Relaxed structures: AlIn2GaN4

In AlIn2GaN4, every In atom was replaced by As or Sb. Each began in the structure of AlIn2GaN4, and the atoms and the lattice relaxed within its symmetry.

AlAs2GaN4 (I-4), unstable to distortion according to a learned potential, relaxed in PBEsol (VASP):
{"group": "I-4", "cell": {"a": 4.741, "c": 9.232}, "sites": [["Al", "2d", 0, 0.5, 0.75], ["As", "2a", 0, 0, 0], ["As", "2c", 0, 0.5, 0.25], ["Ga", "2b", 0, 0, 0.5], ["N", "8g", 0.2083, 0.2549, 0.6274]]}

AlSb2GaN4 (I-4), unstable to distortion according to a learned potential, relaxed in PBEsol (VASP):
{"group": "I-4", "cell": {"a": 4.967, "c": 9.242}, "sites": [["Al", "2d", 0, 0.5, 0.75], ["Ga", "2b", 0, 0, 0.5], ["N", "8g", 0.1841, 0.255, 0.6271], ["Sb", "2a", 0, 0, 0], ["Sb", "2c", 0, 0.5, 0.25]]}

AlAs2GaN4 (I-4), held on the lattice of AlIn2GaN4, relaxed in r2SCAN (VASP):
{"group": "I-4", "cell": {"a": 4.743, "c": 9.278}, "sites": [["Al", "2d", 0, 0.5, 0.75], ["As", "2a", 0, 0, 0], ["As", "2c", 0, 0.5, 0.25], ["Ga", "2b", 0, 0, 0.5], ["N", "8g", 0.2058, 0.2559, 0.6277]]}

AlAs2GaN4 (I-4), held on the lattice of AlIn2GaN4, relaxed in PBEsol (VASP):
{"group": "I-4", "cell": {"a": 4.732, "c": 9.28}, "sites": [["Al", "2d", 0, 0.5, 0.75], ["As", "2a", 0, 0, 0], ["As", "2c", 0, 0.5, 0.25], ["Ga", "2b", 0, 0, 0.5], ["N", "8g", 0.2084, 0.2548, 0.6275]]}
